Computed properties of Ag2InGa4 (C2/m)

The starting structure is a calculated one from the Alexandria database (agm005936997).

Method
GPAW relaxed the cell in PBEsol, with GPAW's PBE PAW data sets, plane waves to 550 eV, Gaussian smearing of 0.1 eV. A copy was also relaxed with the machine-learned potential PET-MAD-S 1.6.

Computing times, on virtual CPUs of a shared AMD EPYC server
Method | k-points | One run
PBEsol (GPAW) | 8×8×7 | 3 min on 4 CPUs
r2SCAN (VASP) | 8×8×7 | not given
PET-MAD-S 1.6 | n/a | under 1 s on 1 CPU
One run is the wall time to compute the 7-atom cell from scratch, at fixed geometry with those k-points, plus any analysis of its bands, orbitals and charges, which differs between methods.

A machine-learned potential finds that this structure, once disturbed, distorts and gains at least 21 meV per atom. The density of states is a broadened average over interpolated bands, and can be 20% or more from the value at the Fermi level itself.

Properties
Property | Method and value
Formation energy (eV/atom) | PBEsol gives 0.027, PET-MAD-S 1.6 gives 0.088
Volume per atom (Å³) | PBEsol gives 18.95, PET-MAD-S 1.6 gives 19.35
Bulk modulus (GPa) | PET-MAD-S 1.6 gives 61
Density of states at E_F (states/eV per atom) | PBEsol gives 0.33

It has no band gap in PBEsol.

Stability
At 0 K, PET-MAD-S 1.6 finds a vibration that is very soft or unstable. In PBEsol it is unstable against its elements.

Structure
data_Ag2InGa4
_symmetry_space_group_name_H-M 'C2/m'
_symmetry_Int_Tables_number 12
_cell_length_a 9.493
_cell_length_b 5.478
_cell_length_c 5.627
_cell_angle_alpha 90
_cell_angle_beta 114.94
_cell_angle_gamma 90
loop_
_atom_site_label
_atom_site_fract_x
_atom_site_fract_y
_atom_site_fract_z
Ga1 0.2873 0.2619 0.2772
Ag1 0.527 0 0.2691
In1 0 0 0